Relaxed structures: Ta2AlC

One point defect at a time was put into Ta2AlC: Al vacancy; H interstitial; B interstitial. The perfect cell has 32 atoms. Its lattice was held, and the atoms relaxed.

A neutral Al vacancy in Ta2AlC (P63/mmc), 32-atom cell, relaxed in PBEsol (Quantum ESPRESSO):
{"group": "P-6m2", "cell": {"a": 6.133, "c": 13.847}, "sites": [["Al", "1e", "2/3", "1/3", 0], ["Al", "3j", 0.1659, 0.3318, 0], ["Al", "3k", 0.0043, 0.5022, 0.5], ["C", "2h", "1/3", "2/3", 0.2549], ["C", "6n", 0.3339, 0.1669, 0.251], ["Ta", "2g", 0, 0, 0.1609], ["Ta", "2i", "2/3", "1/3", 0.3405], ["Ta", "6n", 0.0005, 0.5003, 0.1615], ["Ta", "6n", 0.1644, 0.3289, 0.3409]]}

A neutral H interstitial in Ta2AlC (P63/mmc), 32-atom cell, relaxed in PBEsol (Quantum ESPRESSO):
{"group": "P3m1", "cell": {"a": 6.133, "c": 13.847}, "sites": [["Al", "1b", "1/3", "2/3", 0.2502], ["Al", "1c", "2/3", "1/3", 0.7499], ["Al", "3d", 0.1737, 0.3474, 0.7481], ["Al", "3d", 0.3332, 0.1666, 0.2501], ["C", "1a", 0, 0, 0.0029], ["C", "1a", 0, 0, 0.4999], ["C", "3d", 0.5002, 0.0004, 0.0003], ["C", "3d", 0.5006, 0.0012, 0.4996], ["H", "1a", 0, 0, 0.8329], ["Ta", "1b", "1/3", "2/3", 0.5873], ["Ta", "1b", "1/3", "2/3", 0.9118], ["Ta", "1c", "2/3", "1/3", 0.0898], ["Ta", "1c", "2/3", "1/3", 0.4099], ["Ta", "3d", 0.1665, 0.333, 0.41], ["Ta", "3d", 0.1671, 0.3342, 0.0902], ["Ta", "3d", 0.3321, 0.166, 0.9102], ["Ta", "3d", 0.3329, 0.1664, 0.59]]}

A neutral B interstitial in Ta2AlC (P63/mmc), 32-atom cell, relaxed in PBEsol (Quantum ESPRESSO):
{"group": "P3m1", "cell": {"a": 6.133, "c": 13.847}, "sites": [["Al", "1b", "1/3", "2/3", 0.2517], ["Al", "1c", "2/3", "1/3", 0.7509], ["Al", "3d", 0.191, 0.382, 0.7508], ["Al", "3d", 0.332, 0.166, 0.2516], ["B", "1a", 0, 0, 0.7834], ["C", "1a", 0, 0, 0.0015], ["C", "1a", 0, 0, 0.503], ["C", "3d", 0.5017, 0.0034, 0.0006], ["C", "3d", 0.5027, 0.0054, 0.5027], ["Ta", "1b", "1/3", "2/3", 0.5868], ["Ta", "1b", "1/3", "2/3", 0.9172], ["Ta", "1c", "2/3", "1/3", 0.0902], ["Ta", "1c", "2/3", "1/3", 0.4121], ["Ta", "3d", 0.1663, 0.3326, 0.4131], ["Ta", "3d", 0.1666, 0.3332, 0.0907], ["Ta", "3d", 0.3278, 0.1639, 0.907], ["Ta", "3d", 0.3306, 0.1653, 0.5946]]}
